NbTi2SSe5 (P3m1)

NbTi2SSe5 was built from HfZr2SSe5 (P3m1; itself made from ZrSe2 by substitution) by replacing Zr by Ti, then replacing Hf by Nb.

Method
Structure relaxed by r2SCAN+rVV10 in the program VASP. Also run on that structure: the hybrid HSE06 (VASP). Relaxed separately: rev-vdW-DF2 (VASP).

Computing times, on virtual CPUs of a shared Intel Xeon server
Method | k-points | One run
r2SCAN+rVV10 (VASP) | 10×10×2 | 4.2 min on 2 CPUs
rev-vdW-DF2 (VASP) | 10×10×2 | 1.9 min on 2 CPUs
MGGAC (VASP) | 10×10×2 | 5.9 min on 1 CPU
HSE06 (VASP) | 10×10×2 | 9.8 min on 16 CPUs
One run is the wall time to compute the 9-atom cell from scratch, at fixed geometry with those k-points, plus any analysis of its bands, orbitals and charges, which differs between methods. HSE06 (VASP) takes its exact exchange from every second k-point along each axis.

The formation energy's elemental references include the S8 molecule. HSE06 tends to make a metal's bands too wide and its moments too large, so a GGA is often nearer to measurement. The density of states is a broadened average over interpolated bands, and can be 20% or more from the value at the Fermi level itself.

Structure
data_NbTi2SSe5
_symmetry_space_group_name_H-M 'P3m1'
_symmetry_Int_Tables_number 156
_cell_length_a 3.505
_cell_length_b 3.505
_cell_length_c 18.262
_cell_angle_alpha 90
_cell_angle_beta 90
_cell_angle_gamma 120
loop_
_atom_site_label
_atom_site_fract_x
_atom_site_fract_y
_atom_site_fract_z
S1 0.3333 0.6667 0.0791
Se1 0.6667 0.3333 0.24
Se2 0.6667 0.3333 0.5841
Se3 0.3333 0.6667 0.4195
Se4 0.6667 0.3333 0.9199
Se5 0.3333 0.6667 0.7528
Ti1 0 0 0.0061
Ti2 0 0 0.6687
Nb1 0 0 0.3298

Properties
Formation energy (eV/atom): r2SCAN+rVV10 gives −1.241, rev-vdW-DF2 gives −1.107
Volume per atom (Å³): r2SCAN+rVV10 gives 21.59, rev-vdW-DF2 gives 21.02
Density of states at E_F (states/eV per atom): r2SCAN+rVV10 gives 0.39, HSE06 gives 0.28, rev-vdW-DF2 gives 0.46

It has no band gap in r2SCAN+rVV10, and the states at the Fermi level are mainly Ti d and Nb d. It has none in HSE06 either.